Relaxed structures: MgSnO2

A uniaxial stress strained MgSnO2 along [010]. Positive strain is tensile. Indices refer to the conventional cell of the ordered crystal (Imma). The atoms and the rest of the lattice relaxed, so that the only stress is the imposed one.

MgSnO2 (Imma), +0.5% uniaxial strain along [010], relaxed in PBE+D3(BJ):
{"group": "Imma", "cell": {"a": 5.531, "b": 5.605, "c": 8.48}, "sites": [["Mg", "4e", 0, 0.25, 0.2839], ["O", "8g", 0.25, 0.0043, 0.75], ["Sn", "4e", 0, 0.25, 0.8759]]}

MgSnO2 (Imma), +1% uniaxial strain along [010], relaxed in PBE+D3(BJ):
{"group": "Imma", "cell": {"a": 5.533, "b": 5.633, "c": 8.453}, "sites": [["Mg", "4e", 0, 0.25, 0.2827], ["O", "8g", 0.25, 0.0042, 0.75], ["Sn", "4e", 0, 0.25, 0.8758]]}

MgSnO2 (Imma), +1.5% uniaxial strain along [010], relaxed in PBE+D3(BJ):
{"group": "Imma", "cell": {"a": 5.535, "b": 5.661, "c": 8.426}, "sites": [["Mg", "4e", 0, 0.25, 0.2815], ["O", "8g", 0.25, 0.004, 0.75], ["Sn", "4e", 0, 0.25, 0.8756]]}

MgSnO2 (Imma), +1.5% uniaxial strain along [010], other dimensions held, relaxed in PBE+D3(BJ):
{"group": "Imma", "cell": {"a": 5.53, "b": 5.661, "c": 8.509}, "sites": [["Mg", "4e", 0, 0.25, 0.2818], ["O", "8g", 0.25, 0.0039, 0.75], ["Sn", "4e", 0, 0.25, 0.8747]]}
